Relaxed structures: Sc3ZrO

One point defect at a time was put into Sc3ZrO: O vacancy (next to 6 Sc); O vacancy (next to 5 Sc and 1 Zr); Zr vacancy (13-fold site). The perfect cell has 30 atoms. Its lattice was held, and the atoms relaxed.

A neutral O vacancy (next to 6 Sc) in Sc3ZrO (Cm), 30-atom cell, relaxed in r2SCAN:
29
Lattice="-5.1661 -3.2321 5.7482 5.155 -3.2321 5.7509 -0.0055 6.4642 5.7496" pbc="T T T"
Sc -0.026 1.638 2.678
Zr 0.042 3.262 5.494
Sc 0.012 0.015 5.768
Sc -2.525 -1.57 6.607
Sc 2.577 -1.628 6.722
Sc -2.548 1.603 6.699
Sc 2.601 1.625 6.701
O 3.874 -3.232 7.544
O -1.322 0.002 7.553
O 1.343 0.004 7.559
Sc 0.01 -1.597 8.417
Sc 0.005 1.587 8.435
Sc -0.043 4.818 8.422
Sc 2.518 0.022 9.43
Zr 2.611 3.264 9.442
Sc -2.638 -3.247 9.482
Zr 2.643 -3.207 9.488
Zr -2.561 -0.06 9.457
Sc -2.696 3.227 9.454
Zr 0.026 -3.253 11.229
Zr 0.036 3.226 11.207
Sc -0.006 -0.022 11.514
Sc 5.064 3.238 11.486
Sc -2.544 1.567 12.339
Sc 2.566 1.633 12.457
O -1.332 0 13.279
O 1.34 -0.001 13.283
Sc -0.002 1.607 14.136
Sc 0.006 -1.593 14.16

A neutral O vacancy (next to 6 Sc) in Sc3ZrO (Cm), 30-atom cell, relaxed in PBEsol:
29
Lattice="-5.091 -3.2086 5.647 5.0872 -3.2086 5.656 -0.0019 6.4172 5.6515" pbc="T T T"
Sc -0.02 1.618 2.648
Zr 0.032 3.239 5.434
Sc 0.008 0.013 5.649
Sc -2.495 -1.562 6.486
Sc 2.549 -1.618 6.588
Sc -2.514 1.591 6.568
Sc 2.565 1.614 6.571
O 3.822 -3.207 7.414
O -1.306 0.004 7.419
O 1.336 0.001 7.419
Sc 0.012 -1.581 8.287
Sc 0.012 1.574 8.301
Sc -0.033 4.793 8.294
Sc -2.569 -3.22 9.302
Zr 2.589 -3.187 9.323
Zr -2.535 -0.051 9.3
Sc 2.516 0.017 9.267
Sc -2.609 3.205 9.28
Zr 2.566 3.235 9.294
Zr 0.025 3.203 11.049
Zr 0.022 -3.229 11.072
Sc -0.002 -0.02 11.298
Sc 5.02 3.214 11.273
Sc -2.506 1.559 12.121
Sc 2.543 1.625 12.227
O 1.337 0.001 13.049
O -1.313 -0.005 13.053
Sc 0.018 -1.578 13.932
Sc 0.005 1.585 13.914

A neutral O vacancy (next to 5 Sc and 1 Zr) in Sc3ZrO (Cm), 30-atom cell, relaxed in r2SCAN:
29
Lattice="-5.1661 -3.2321 5.7482 5.155 -3.2321 5.7509 -0.0055 6.4642 5.7496" pbc="T T T"
Sc 0.05 1.635 2.685
Zr -0.01 3.267 5.479
Sc -0.014 0.016 5.772
Sc 2.555 -1.605 6.62
Sc -2.556 -1.593 6.714
Sc -2.568 1.593 6.692
Sc 2.578 1.645 6.7
O -3.861 -3.236 7.547
O 1.342 0.012 7.539
O -1.326 0.005 7.561
Sc 0.015 -1.596 8.409
Sc 0.007 1.594 8.437
Sc 0.043 4.822 8.439
Sc -2.661 -3.217 9.416
Sc 2.511 -0.035 9.397
Sc -2.657 3.25 9.397
Zr 2.618 -3.241 9.512
Zr -2.553 0.012 9.493
Zr 2.665 3.225 9.532
Zr 0.027 -3.257 11.202
Zr -0.017 3.228 11.217
Sc -0.017 -0.015 11.51
Sc -5.097 3.233 11.483
Sc 2.552 1.608 12.368
Sc -2.568 1.587 12.461
O -1.33 -0.006 13.287
O 1.34 -0.008 13.27
Sc 0.007 1.599 14.133
Sc 0.003 -1.597 14.154

A neutral O vacancy (next to 5 Sc and 1 Zr) in Sc3ZrO (Cm), 30-atom cell, relaxed in PBEsol:
29
Lattice="-5.091 -3.2086 5.647 5.0872 -3.2086 5.656 -0.0019 6.4172 5.6515" pbc="T T T"
Sc 0.049 1.616 2.655
Zr 0 3.242 5.426
Sc -0.003 0.011 5.653
Sc 2.53 -1.596 6.503
Sc -2.521 -1.587 6.579
Sc -2.53 1.585 6.559
Sc 2.547 1.628 6.569
O -3.801 -3.21 7.408
O -1.312 0.003 7.423
O 1.334 0.01 7.408
Sc 0.02 -1.578 8.28
Sc 0.011 1.578 8.302
Sc 0.047 4.797 8.306
Sc 2.507 -0.029 9.245
Sc -2.593 3.225 9.241
Sc -2.59 -3.198 9.254
Zr 2.571 -3.217 9.333
Zr -2.535 0.011 9.324
Zr 2.597 3.204 9.357
Zr 0.043 -3.233 11.046
Zr -0.003 3.205 11.062
Sc -0.006 -0.01 11.296
Sc -5.035 3.209 11.261
Sc -2.53 1.585 12.229
Sc 2.53 1.598 12.153
O 1.334 -0.009 13.044
O -1.314 -0.004 13.055
Sc 0.007 -1.582 13.927
Sc 0.014 1.582 13.908

A neutral Zr vacancy (13-fold site) in Sc3ZrO (Cm), 30-atom cell, relaxed in r2SCAN:
29
Lattice="-5.1661 -3.2321 5.7482 5.155 -3.2321 5.7509 -0.0055 6.4642 5.7496" pbc="T T T"
Sc 0.04 1.574 2.631
Zr 0.036 3.233 5.485
Sc 0.035 -0.009 5.751
Sc 2.605 -1.659 6.635
Sc -2.597 -1.641 6.67
Sc 2.619 1.578 6.726
Sc -2.546 1.715 6.736
O -1.353 0.013 7.413
O -3.804 -3.232 7.519
O 3.875 -3.207 7.452
O 1.372 -0.125 7.598
Sc -0.093 -1.602 8.356
Sc 0.019 1.604 8.387
Sc 0.024 4.926 8.423
Sc -2.627 -3.219 9.439
Zr -2.527 0.016 9.425
Sc 2.485 0.022 9.5
Sc -2.626 3.172 9.485
Zr 2.589 3.192 9.483
Zr -0.01 -3.195 11.21
Zr 0.006 3.21 11.233
Sc -0.016 0.027 11.52
Sc -5.159 3.214 11.477
Sc -2.601 1.571 12.461
Sc 2.572 1.709 12.45
O -1.329 -0.024 13.3
O 1.374 0.122 13.382
Sc 0.023 -1.622 14.146
Sc -0.084 1.565 14.187

A neutral Zr vacancy (13-fold site) in Sc3ZrO (Cm), 30-atom cell, relaxed in PBEsol:
29
Lattice="-5.091 -3.2086 5.647 5.0872 -3.2086 5.656 -0.0019 6.4172 5.6515" pbc="T T T"
Sc 0.029 1.559 2.603
Zr 0.039 3.212 5.428
Sc 0.036 -0.011 5.646
Sc -2.557 -1.629 6.54
Sc 2.573 -1.648 6.538
Sc 2.58 1.572 6.588
Sc -2.516 1.688 6.585
O 3.826 -3.19 7.329
O -1.338 0.012 7.296
O -3.74 -3.21 7.384
O 1.355 -0.091 7.456
Sc -0.07 -1.578 8.25
Sc 0.016 1.589 8.263
Sc 0.018 4.89 8.29
Sc -2.569 -3.203 9.274
Zr -2.513 0.012 9.26
Sc 2.493 0.036 9.329
Sc -2.561 3.148 9.311
Zr 2.545 3.179 9.321
Zr 0.004 -3.184 11.059
Zr 0.009 3.19 11.081
Sc -0.012 0.028 11.303
Sc -2.557 1.567 12.232
Sc 2.545 1.69 12.233
O -1.313 -0.021 13.061
O 1.362 0.092 13.121
Sc 0.025 -1.604 13.912
Sc -0.057 1.554 13.951
Sc 0.01 -0.021 16.906
